Relaxed structures: W

The outermost plane of W on both faces of a (111) film of W was replaced by Fe, Nb or Au. The film has 8 atoms in its cell. They relaxed, at the in-plane lattice that an earlier step gave it.

A (111) film of W, about 7 Å thick, relaxed in PBE (Quantum ESPRESSO):
8
Lattice="4.5011 0 0 -2.2505 3.898 0 0 0 19.4378" pbc="T T F"
W 0 2.599 6.758
W 2.251 1.299 7.483
W 0 0 8.186
W 0 2.599 9.29
W 2.251 1.299 10.148
W 0 0 11.252
W 0 2.599 11.955
W 2.251 1.299 12.68

A (111) film of W, about 7 Å thick, with Fe for the outermost W, spin-polarized, relaxed in PBE (Quantum ESPRESSO):
8
Lattice="4.5011 0 0 -2.2505 3.898 0 0 0 18.9301" pbc="T T F"
Fe 0 2.599 6.605
W 2.251 1.299 7.266
W 0 0 8.052
W 0 2.599 9.039
W 2.251 1.299 9.891
W 0 0 10.878
W 0 2.599 11.664
Fe 2.251 1.299 12.325

A (111) film of W, about 7 Å thick, with Nb for the outermost W, relaxed in PBE (Quantum ESPRESSO):
8
Lattice="4.5011 0 0 -2.2505 3.898 0 0 0 18.9301" pbc="T T F"
Nb 0 2.599 6.347
W 2.251 1.299 7.271
W 0 0 7.987
W 0 2.599 9.025
W 2.251 1.299 9.906
W 0 0 10.943
W 0 2.599 11.66
Nb 2.251 1.299 12.583

A (111) film of W, about 7 Å thick, with Au for the outermost W, relaxed in PBE (Quantum ESPRESSO):
8
Lattice="4.5011 0 0 -2.2505 3.898 0 0 0 18.9301" pbc="T T F"
Au 0 2.599 6.281
W 2.251 1.299 7.352
W 0 0 8.068
W 0 2.599 9.058
W 2.251 1.299 9.872
W 0 0 10.862
W 0 2.599 11.578
Au 2.251 1.299 12.65
